Relaxed structures: PtNiGeSi

In PtNiGeSi, every Ni atom was replaced by Co or Pd. Each began in the structure of PtNiGeSi, and the atoms and the lattice relaxed within its symmetry.

PtPdGeSi (Pmn21), relaxed in PBEsol:
{"group": "Pmn2_1", "cell": {"a": 3.581, "b": 5.696, "c": 6.033}, "sites": [["Ge", "2a", 0, 0.4364, 0.0835], ["Pd", "2a", 0, 0.7611, 0.8098], ["Pt", "2a", 0, 0.2381, 0.691], ["Si", "2a", 0, 0.93, 0.4158]]}

PtPdGeSi (Pmn21), held on the lattice of PtNiGeSi, relaxed in PBEsol:
{"group": "Pmn2_1", "cell": {"a": 3.551, "b": 5.425, "c": 5.858}, "sites": [["Ge", "2a", 0, 0.4261, 0.0866], ["Pd", "2a", 0, 0.7645, 0.8141], ["Pt", "2a", 0, 0.2476, 0.6865], ["Si", "2a", 0, 0.9246, 0.4128]]}
